Relaxed structures: Nb3W2Mo4

In Nb3W2Mo4, one Mo atom in 16 (next to 4 Nb and 4 W) was replaced by V or Ag. All runs used one cell of 36 atoms, in which the atoms and the lattice relaxed.

Nb3W2Mo4 (P-3m1), relaxed in HSEsol:
{"group": "P-3m1", "cell": {"a": 4.463, "c": 8.274}, "sites": [["Mo", "2c", 0, 0, 0.3339], ["Mo", "2d", "1/3", "2/3", 0.1105], ["Nb", "1a", 0, 0, 0], ["Nb", "2d", "1/3", "2/3", 0.4381], ["W", "2d", "1/3", "2/3", 0.7821]]}

V substituting for Mo (next to 4 Nb and 4 W) in Nb3W2Mo4 (P-3m1), 1 in 16, relaxed in r2SCAN:
{"group": "P3m1", "cell": {"a": 9.02, "c": 8.321}, "sites": [["Mo", "1a", 0, 0, 0.8899], ["Mo", "1c", "2/3", "1/3", 0.3331], ["Mo", "1c", "2/3", "1/3", 0.6669], ["Mo", "3d", 0.0013, 0.5007, 0.8904], ["Mo", "3d", 0.1666, 0.3333, 0.6669], ["Mo", "3d", 0.1674, 0.3348, 0.3324], ["Mo", "3d", 0.3332, 0.1666, 0.1104], ["Nb", "1a", 0, 0, 0.5608], ["Nb", "1b", "1/3", "2/3", 0.4378], ["Nb", "1c", "2/3", "1/3", 0.0002], ["Nb", "3d", 0.0001, 0.5001, 0.561], ["Nb", "3d", 0.1673, 0.3347, 0.0004], ["Nb", "3d", 0.3331, 0.1666, 0.4389], ["V", "1b", "1/3", "2/3", 0.1102], ["W", "1a", 0, 0, 0.2182], ["W", "1b", "1/3", "2/3", 0.7824], ["W", "3d", 0.001, 0.5005, 0.2179], ["W", "3d", 0.3334, 0.1667, 0.7819]]}

V substituting for Mo (next to 4 Nb and 4 W) in Nb3W2Mo4 (P-3m1), 1 in 16, relaxed in PBEsol:
{"group": "P3m1", "cell": {"a": 8.964, "c": 8.255}, "sites": [["Mo", "1a", 0, 0, 0.1103], ["Mo", "1c", "2/3", "1/3", 0.3332], ["Mo", "1c", "2/3", "1/3", 0.6669], ["Mo", "3d", 0.0012, 0.5006, 0.1098], ["Mo", "3d", 0.1666, 0.3333, 0.3331], ["Mo", "3d", 0.1674, 0.3347, 0.6675], ["Mo", "3d", 0.3332, 0.1666, 0.8895], ["Nb", "1a", 0, 0, 0.4397], ["Nb", "1b", "1/3", "2/3", 0.5617], ["Nb", "1c", "2/3", "1/3", 0.9999], ["Nb", "3d", 0.0001, 0.5001, 0.4396], ["Nb", "3d", 0.1674, 0.3348, 0.9995], ["Nb", "3d", 0.3331, 0.1666, 0.5606], ["V", "1b", "1/3", "2/3", 0.8896], ["W", "1a", 0, 0, 0.7815], ["W", "1b", "1/3", "2/3", 0.2178], ["W", "3d", 0.0011, 0.5006, 0.7819], ["W", "3d", 0.3334, 0.1667, 0.2184]]}

V substituting for Mo (next to 4 Nb and 4 W) in Nb3W2Mo4 (P-3m1), 1 in 16, relaxed in HSE06:
{"group": "P3m1", "cell": {"a": 8.977, "c": 8.299}, "sites": [["Mo", "1a", 0, 0, 0.1101], ["Mo", "1c", "2/3", "1/3", 0.3337], ["Mo", "1c", "2/3", "1/3", 0.6664], ["Mo", "3d", 0.0011, 0.5006, 0.1096], ["Mo", "3d", 0.1667, 0.3333, 0.3336], ["Mo", "3d", 0.1673, 0.3347, 0.667], ["Mo", "3d", 0.3332, 0.1666, 0.8896], ["Nb", "1a", 0, 0, 0.4383], ["Nb", "1b", "1/3", "2/3", 0.5635], ["Nb", "1c", "2/3", "1/3", 0.9997], ["Nb", "3d", 0.0002, 0.5001, 0.4381], ["Nb", "3d", 0.1673, 0.3347, 0.9995], ["Nb", "3d", 0.3331, 0.1666, 0.562], ["V", "1b", "1/3", "2/3", 0.8899], ["W", "1a", 0, 0, 0.7821], ["W", "1b", "1/3", "2/3", 0.2168], ["W", "3d", 0.0012, 0.5006, 0.7825], ["W", "3d", 0.3334, 0.1667, 0.2178]]}

V substituting for Mo (next to 4 Nb and 4 W) in Nb3W2Mo4 (P-3m1), 1 in 16, relaxed in HSEsol:
{"group": "P3m1", "cell": {"a": 8.923, "c": 8.247}, "sites": [["Mo", "1a", 0, 0, 0.1102], ["Mo", "1c", "2/3", "1/3", 0.3336], ["Mo", "1c", "2/3", "1/3", 0.6664], ["Mo", "3d", 0.0011, 0.5006, 0.1097], ["Mo", "3d", 0.1667, 0.3333, 0.3335], ["Mo", "3d", 0.1673, 0.3347, 0.6671], ["Mo", "3d", 0.3332, 0.1666, 0.8896], ["Nb", "1a", 0, 0, 0.4385], ["Nb", "1b", "1/3", "2/3", 0.5633], ["Nb", "1c", "2/3", "1/3", 0.9997], ["Nb", "3d", 0.0002, 0.5001, 0.4383], ["Nb", "3d", 0.1674, 0.3348, 0.9995], ["Nb", "3d", 0.3331, 0.1666, 0.5618], ["V", "1b", "1/3", "2/3", 0.8898], ["W", "1a", 0, 0, 0.782], ["W", "1b", "1/3", "2/3", 0.2168], ["W", "3d", 0.0013, 0.5006, 0.7825], ["W", "3d", 0.3334, 0.1667, 0.2178]]}

Ag substituting for Mo (next to 4 Nb and 4 W) in Nb3W2Mo4 (P-3m1), 1 in 16, relaxed in r2SCAN:
{"group": "P3m1", "cell": {"a": 9.024, "c": 8.374}, "sites": [["Ag", "1b", "1/3", "2/3", 0.8896], ["Mo", "1a", 0, 0, 0.1124], ["Mo", "1c", "2/3", "1/3", 0.3307], ["Mo", "1c", "2/3", "1/3", 0.6654], ["Mo", "3d", 0.0024, 0.5012, 0.1091], ["Mo", "3d", 0.1672, 0.3344, 0.3339], ["Mo", "3d", 0.1676, 0.3351, 0.6681], ["Mo", "3d", 0.3333, 0.1666, 0.8897], ["Nb", "1a", 0, 0, 0.4409], ["Nb", "1b", "1/3", "2/3", 0.5604], ["Nb", "1c", "2/3", "1/3", 0.0012], ["Nb", "3d", 0.0013, 0.5006, 0.4383], ["Nb", "3d", 0.1648, 0.3295, 0.0007], ["Nb", "3d", 0.3331, 0.1665, 0.5609], ["W", "1a", 0, 0, 0.782], ["W", "1b", "1/3", "2/3", 0.2228], ["W", "3d", 0.3326, 0.1663, 0.2176], ["W", "3d", 0.504, 0.008, 0.7799]]}

Ag substituting for Mo (next to 4 Nb and 4 W) in Nb3W2Mo4 (P-3m1), 1 in 16, relaxed in PBEsol:
{"group": "P3m1", "cell": {"a": 8.971, "c": 8.301}, "sites": [["Ag", "1b", "1/3", "2/3", 0.8896], ["Mo", "1a", 0, 0, 0.1125], ["Mo", "1c", "2/3", "1/3", 0.3308], ["Mo", "1c", "2/3", "1/3", 0.6654], ["Mo", "3d", 0.0021, 0.501, 0.1093], ["Mo", "3d", 0.1672, 0.3343, 0.3336], ["Mo", "3d", 0.1675, 0.3349, 0.6681], ["Mo", "3d", 0.3333, 0.1667, 0.8896], ["Nb", "1a", 0, 0, 0.4415], ["Nb", "1b", "1/3", "2/3", 0.5594], ["Nb", "1c", "2/3", "1/3", 0.001], ["Nb", "3d", 0.0012, 0.5006, 0.4391], ["Nb", "3d", 0.1647, 0.3295, 0.0008], ["Nb", "3d", 0.3331, 0.1666, 0.5602], ["W", "1a", 0, 0, 0.7817], ["W", "1b", "1/3", "2/3", 0.2232], ["W", "3d", 0.3327, 0.1663, 0.218], ["W", "3d", 0.5038, 0.0077, 0.7797]]}

Ag substituting for Mo (next to 4 Nb and 4 W) in Nb3W2Mo4 (P-3m1), 1 in 16, relaxed in HSE06:
{"group": "P3m1", "cell": {"a": 8.975, "c": 8.37}, "sites": [["Ag", "1b", "1/3", "2/3", 0.8893], ["Mo", "1a", 0, 0, 0.1126], ["Mo", "1c", "2/3", "1/3", 0.3311], ["Mo", "1c", "2/3", "1/3", 0.6651], ["Mo", "3d", 0.0024, 0.5012, 0.1091], ["Mo", "3d", 0.1672, 0.3344, 0.3345], ["Mo", "3d", 0.1676, 0.3352, 0.6678], ["Mo", "3d", 0.3333, 0.1667, 0.8897], ["Nb", "1a", 0, 0, 0.4399], ["Nb", "1b", "1/3", "2/3", 0.5612], ["Nb", "1c", "2/3", "1/3", 0.0017], ["Nb", "3d", 0.0014, 0.5007, 0.4372], ["Nb", "3d", 0.1645, 0.3291, 0.0006], ["Nb", "3d", 0.3329, 0.1665, 0.562], ["W", "1a", 0, 0, 0.7821], ["W", "1b", "1/3", "2/3", 0.2222], ["W", "3d", 0.3326, 0.1663, 0.2174], ["W", "3d", 0.5043, 0.0085, 0.78]]}

Ag substituting for Mo (next to 4 Nb and 4 W) in Nb3W2Mo4 (P-3m1), 1 in 16, relaxed in HSEsol:
{"group": "P3m1", "cell": {"a": 8.921, "c": 8.315}, "sites": [["Ag", "1a", 0, 0, 0.1108], ["Mo", "1b", "1/3", "2/3", 0.3351], ["Mo", "1b", "1/3", "2/3", 0.6689], ["Mo", "1c", "2/3", "1/3", 0.8873], ["Mo", "3d", 0.1654, 0.3309, 0.8908], ["Mo", "3d", 0.3315, 0.1657, 0.3322], ["Mo", "3d", 0.3322, 0.1661, 0.6655], ["Mo", "3d", 0.5, 0, 0.1104], ["Nb", "1a", 0, 0, 0.4388], ["Nb", "1b", "1/3", "2/3", 0.9985], ["Nb", "1c", "2/3", "1/3", 0.5598], ["Nb", "3d", 0.1659, 0.3319, 0.5626], ["Nb", "3d", 0.3374, 0.1687, 0.9995], ["Nb", "3d", 0.5002, 0.0003, 0.4382], ["W", "1a", 0, 0, 0.778], ["W", "1c", "2/3", "1/3", 0.2179], ["W", "3d", 0.1708, 0.3415, 0.2199], ["W", "3d", 0.5004, 0.0008, 0.7826]]}
